Monoclinic SrPb2Te2Se from first principles

This crystal was modelled from SrSn2Te3 (P-3m1) by replacing Sn by Pb, then replacing 33.3% of the Te by Se in an ordered pattern.

Method
We optimised the atoms and lattice with plane-wave HSE06 in our DFT code, keeping the symmetry. For comparison we relaxed it with r2SCAN (our DFT code) and the machine-learned potential MACE-MPA-0.

Computing times, on virtual CPUs of a shared AMD EPYC server
Method | k-points | One run
HSE06 (our DFT code) | 5×5×5 | 88 s on 12 CPUs
r2SCAN (our DFT code) | 5×5×5 | 3.7 min on 2 CPUs
GLLB-SC (GPAW) | 5×5×5 | not given
HISS (our DFT code) | 4×4×4 | 2.8 min on 8 CPUs
MACE-MPA-0 | n/a | under 1 s on 1 CPU
One run is the wall time to compute the 12-atom cell from scratch, at fixed geometry with those k-points, plus any analysis of its bands, orbitals and charges, which differs between methods. Semilocal runs correct the energies, forces and stresses of HISS (our DFT code) for a coarse k-mesh, and a single run's time leaves them out.

Spin-orbit coupling is left out of the properties listed below, though the crystal holds Pb and Te.

Structure
data_SrPb2Te2Se
_symmetry_space_group_name_H-M 'C2/m'
_symmetry_Int_Tables_number 12
_cell_length_a 23.775
_cell_length_b 4.565
_cell_length_c 7.909
_cell_angle_alpha 90
_cell_angle_beta 109.4
_cell_angle_gamma 90
loop_
_atom_site_label
_atom_site_fract_x
_atom_site_fract_y
_atom_site_fract_z
Sr1 0 0 0
Sr2 0 0.5 0.5
Pb1 0.8384 0 0.1562
Pb2 0.6678 0 0.3189
Te1 0.2551 0 0.2526
Se1 0.4193 0 0.0847
Te2 0.0868 0 0.4188

Properties
Band gap (eV): HSE06 gives 1.75, r2SCAN gives 1.60
Formation energy (eV/atom): HSE06 gives −1.007, r2SCAN gives −1.074, MACE-MPA-0 gives −0.926
Volume per atom (Å³): HSE06 gives 33.73, r2SCAN gives 33.91, MACE-MPA-0 gives 34.49
Bulk modulus (GPa): MACE-MPA-0 gives 38

In HSE06 the gap is direct in this ordered cell. GLLB-SC in the program GPAW disagrees on the band gap, giving 2.26 eV. LDA in the program VASP disagrees on the band gap, giving 1.13 eV.

Stability
At 0 K, MACE-MPA-0 finds no imaginary vibration in a supercell of 48 atoms. Its HSE06 energy of mixing from SrPb2Te3 and SrPb2Se3 in the P-3m1 structure is +6 meV/atom.